Relaxed structures: MnCoSeTe

Films of MnCoSeTe with (11-20) faces were cut to different thicknesses. Each has the bulk's composition, and bare surfaces. The in-plane lattice was held at the bulk's, and all atoms relaxed.

The (11-20) surface of MnCoSeTe (P3m1), 8.0 Å film, spin-polarized, relaxed in PBE (VASP) (doubtful):
16
Lattice="5.4606 0 0 0 6.8869 0 0 0 18.9706" pbc="T T F"
Te 3.903 1.387 6.104
Se 1.474 5.434 6.416
Mn 0.051 3.403 6.872
Co 2.689 3.453 7.007
Mn 0.048 0.074 7.95
Co 2.714 0.038 8.266
Se 1.47 2.194 8.567
Te 4.031 4.679 8.697
Te 4.031 1.235 10.274
Se 1.47 5.637 10.404
Co 2.714 3.481 10.704
Mn 0.048 3.517 11.02
Co 2.689 0.01 11.963
Mn 0.051 6.846 12.099
Se 1.474 1.991 12.555
Te 3.903 4.83 12.867
